Relaxed structures: ZrPtSe4

In ZrPtSe4, every Zr atom was replaced by Ti, Sn or Hf. Each began in the structure of ZrPtSe4, and the atoms and the lattice relaxed within its symmetry.

SnPtSe4 (P2/m), relaxed in PBE+D3(BJ) (VASP):
{"group": "P2/m", "cell": {"a": 5.358, "b": 3.822, "c": 6.589, "beta": 90.95}, "sites": [["Pt", "1f", 0, 0.5, 0.5], ["Se", "2m", 0.2538, 0, 0.3567], ["Se", "2n", 0.2813, 0.5, 0.8156], ["Sn", "1a", 0, 0, 0]]}

TiPtSe4 (P2/m), held on the lattice of ZrPtSe4, relaxed in PBE+D3(BJ) (VASP):
{"group": "P2/m", "cell": {"a": 5.889, "b": 3.758, "c": 6.027, "beta": 93.18}, "sites": [["Pt", "1f", 0, 0.5, 0.5], ["Se", "2m", 0.2468, 0, 0.6652], ["Se", "2n", 0.2582, 0.5, 0.1722], ["Ti", "1a", 0, 0, 0]]}
